Relaxed structures: HfZrN2

Biaxial strain was applied to HfZrN2 in the (0001) plane. Positive strain is tensile. The atoms and the rest of the lattice relaxed, so that the only stress is the imposed one.

HfZrN2 (P-6m2), -1.6% biaxial strain in the (0001) plane, relaxed in LDA (Quantum ESPRESSO):
{"group": "P-6m2", "cell": {"a": 3.072, "c": 5.427}, "sites": [["Hf", "1c", "1/3", "2/3", 0], ["N", "2g", 0, 0, 0.2461], ["Zr", "1f", "2/3", "1/3", 0.5]]}

HfZrN2 (P-6m2), -0.8% biaxial strain in the (0001) plane, relaxed in LDA (Quantum ESPRESSO):
{"group": "P-6m2", "cell": {"a": 3.097, "c": 5.402}, "sites": [["Hf", "1c", "1/3", "2/3", 0], ["N", "2g", 0, 0, 0.2462], ["Zr", "1f", "2/3", "1/3", 0.5]]}

HfZrN2 (P-6m2), +0.8% biaxial strain in the (0001) plane, relaxed in LDA (Quantum ESPRESSO):
{"group": "P-6m2", "cell": {"a": 3.147, "c": 5.359}, "sites": [["Hf", "1c", "1/3", "2/3", 0], ["N", "2g", 0, 0, 0.2464], ["Zr", "1f", "2/3", "1/3", 0.5]]}

HfZrN2 (P-6m2), +1.6% biaxial strain in the (0001) plane, relaxed in LDA (Quantum ESPRESSO):
{"group": "P-6m2", "cell": {"a": 3.172, "c": 5.341}, "sites": [["Hf", "1c", "1/3", "2/3", 0], ["N", "2g", 0, 0, 0.2464], ["Zr", "1f", "2/3", "1/3", 0.5]]}

HfZrN2 (P-6m2), +1.6% biaxial strain in the (0001) plane, other dimensions held, relaxed in LDA (Quantum ESPRESSO):
{"group": "P-6m2", "cell": {"a": 3.172, "c": 5.38}, "sites": [["Hf", "1c", "1/3", "2/3", 0], ["N", "2g", 0, 0, 0.2463], ["Zr", "1f", "2/3", "1/3", 0.5]]}
